CeIr2Ga2 (I4/mmm)

This crystal was modelled from CeIr2Si2 (I4/mmm) by replacing Si by Ga.

PBEsol: plane-wave DFT (GPAW), gave the structure
SevenNet-l3i5: machine-learned potential, relaxed for itself
r2SCAN: meta-GGA DFT (VASP), at the PBEsol geometry
PBE: plane-wave DFT (VASP), at the PBEsol geometry

Computing times, on virtual CPUs of a shared server
Method | k-points | One run
PBEsol (GPAW) | 10×10×10 | 2.4 min on 8 CPUs
PBE (VASP) | 10×10×10 | not given
r2SCAN (VASP) | 10×10×10 | not given
SevenNet-l3i5 | n/a | under 1 s on 1 CPU
One run is the wall time to compute the 5-atom cell from scratch, at fixed geometry with those k-points, plus any analysis of its bands, orbitals and charges, which differs between methods.

The density of states is a broadened average over interpolated bands, and can be 20% or more from the value at the Fermi level itself. The orbitals' densities at the program's own Fermi level add up to more than the PBEsol density of states. Two such values in three are over 10% too low, and some by half. The spins were started parallel, and another order may lie lower.

Property | Method and value
Formation energy (eV/atom) | PBEsol gives −0.622, SevenNet-l3i5 gives −0.659
Spin moment per atom (μB) | PBEsol gives 0.07, r2SCAN gives 0.22, PBE gives 0.15
Volume per atom (Å³) | PBEsol gives 17.83, SevenNet-l3i5 gives 18.53
Bulk modulus (GPa) | SevenNet-l3i5 gives 124
Density of states at E_F (states/eV per atom) | PBEsol gives 1.32, r2SCAN gives 0.65, PBE gives 1.18

It has no band gap in PBEsol, and the states at the Fermi level are mainly Ce f. In VASP, PBEsol gives a density of states at E_F of 1.21 states/eV per atom.

At 0 K, SevenNet-l3i5 finds no imaginary vibration in a supercell of 40 atoms.

{"space_group": "I4/mmm (No. 139)", "abc_angstrom": [4.206, 4.206, 10.079], "angles": [90, 90, 90], "sites": [["Ga", "4e", 0, 0, 0.3774], ["Ce", "2a", 0, 0, 0], ["Ir", "4d", 0, 0.5, 0.25]]}